Relaxed structures: NiCu5

Films of NiCu5 with (10-10) faces were cut to different thicknesses. Each has the bulk's composition, and bare surfaces. Indices refer to the conventional cell of the ordered crystal (P-3m1). On the cubic axes of the simpler crystal in which Ni and Cu aren't told apart, (10-10) is of the type {211}. The in-plane lattice was held at the bulk's, and all atoms relaxed.

The (10-10) surface of NiCu5 (P-3m1), 4.3 Å film, spin-polarized, relaxed in r2SCAN:
12
Lattice="2.5095 0 0 0 12.3605 0 0 0 16.6099" pbc="T T F"
Cu 0 1.949 6.574
Cu 0 8.148 6.748
Cu 1.255 12.307 7.218
Ni 1.255 6.163 7.317
Cu 0 4.095 7.733
Cu 0 10.273 7.919
Cu 1.255 2.088 8.691
Cu 1.255 8.265 8.877
Ni 0 6.197 9.292
Cu 0 0.053 9.392
Cu 1.255 4.213 9.862
Cu 1.255 10.412 10.035

The (10-10) surface of NiCu5 (P-3m1), 4.3 Å film, spin-polarized, relaxed in PBEsol:
12
Lattice="2.501 0 0 0 12.3112 0 0 0 16.6099" pbc="T T F"
Cu 0 1.953 6.58
Cu 0 8.12 6.739
Cu 1.251 12.262 7.222
Ni 1.251 6.153 7.313
Cu 0 4.093 7.735
Cu 0 10.229 7.921
Cu 1.251 2.082 8.689
Cu 1.251 8.218 8.875
Ni 0 6.159 9.296
Cu 0 0.049 9.388
Cu 1.251 4.191 9.871
Cu 1.251 10.359 10.03

The (10-10) surface of NiCu5 (P-3m1), 6.5 Å film, spin-polarized, relaxed in r2SCAN:
18
Lattice="2.5095 0 0 0 12.3605 0 0 0 18.7758" pbc="T T F"
Cu 0 1.981 6.547
Cu 0 8.166 6.692
Cu 1.255 12.32 7.211
Ni 1.255 6.17 7.331
Cu 0 4.127 7.786
Cu 0 10.295 7.931
Cu 1.255 2.076 8.633
Cu 1.255 8.25 8.786
Cu 0 0 9.388
Ni 0 6.18 9.388
Cu 1.255 4.111 9.989
Cu 1.255 10.284 10.142
Cu 0 2.065 10.845
Cu 0 8.234 10.99
Ni 1.255 6.19 11.445
Cu 1.255 0.04 11.565
Cu 0 4.195 12.084
Cu 0 10.38 12.229

The (10-10) surface of NiCu5 (P-3m1), 6.5 Å film, spin-polarized, relaxed in PBEsol:
18
Lattice="2.501 0 0 0 12.3112 0 0 0 18.7758" pbc="T T F"
Cu 0 1.986 6.569
Cu 0 8.132 6.67
Cu 1.251 12.276 7.22
Ni 1.251 6.16 7.339
Cu 0 4.125 7.801
Cu 0 10.249 7.923
Cu 1.251 2.077 8.65
Cu 1.251 8.208 8.77
Cu 0 0 9.388
Ni 0 6.156 9.388
Cu 1.251 4.103 10.006
Cu 1.251 10.235 10.126
Cu 0 2.062 10.853
Cu 0 8.186 10.974
Ni 1.251 6.151 11.437
Cu 1.251 0.035 11.556
Cu 0 4.179 12.106
Cu 0 10.325 12.207

The (10-10) surface of NiCu5 (P-3m1), 8.7 Å film, spin-polarized, relaxed in r2SCAN:
24
Lattice="2.5095 0 0 0 12.3605 0 0 0 20.9418" pbc="T T F"
Cu 0 2.019 6.562
Cu 0 8.156 6.64
Cu 1.255 12.343 7.201
Ni 1.255 6.183 7.349
Cu 0 4.147 7.833
Cu 0 10.303 7.887
Cu 1.255 2.094 8.649
Cu 1.255 8.26 8.732
Ni 0 6.193 9.412
Cu 0 12.355 9.377
Cu 1.255 4.148 10.043
Cu 1.255 10.297 10.121
Cu 0 2.064 10.82
Cu 0 8.212 10.899
Ni 1.255 6.167 11.53
Cu 1.255 0.006 11.565
Cu 0 4.101 12.21
Cu 0 10.266 12.293
Cu 1.255 2.058 13.055
Cu 1.255 8.213 13.109
Ni 0 6.178 13.593
Cu 0 0.017 13.741
Cu 1.255 4.205 14.302
Cu 1.255 10.341 14.38

The (10-10) surface of NiCu5 (P-3m1), 8.7 Å film, spin-polarized, relaxed in PBEsol:
24
Lattice="2.501 0 0 0 12.3112 0 0 0 20.9418" pbc="T T F"
Cu 0 2.013 6.578
Cu 0 8.119 6.638
Cu 1.251 12.293 7.213
Ni 1.251 6.167 7.362
Cu 0 4.139 7.839
Cu 0 10.256 7.889
Cu 1.251 2.088 8.659
Cu 1.251 8.22 8.732
Ni 0 6.163 9.419
Cu 0 12.305 9.381
Cu 1.251 4.134 10.047
Cu 1.251 10.252 10.118
Cu 0 2.059 10.824
Cu 0 8.177 10.895
Ni 1.251 6.148 11.523
Cu 1.251 0.007 11.561
Cu 0 4.092 12.209
Cu 0 10.223 12.283
Cu 1.251 2.055 13.052
Cu 1.251 8.173 13.103
Ni 0 6.144 13.58
Cu 0 0.018 13.729
Cu 1.251 4.192 14.304
Cu 1.251 10.299 14.364
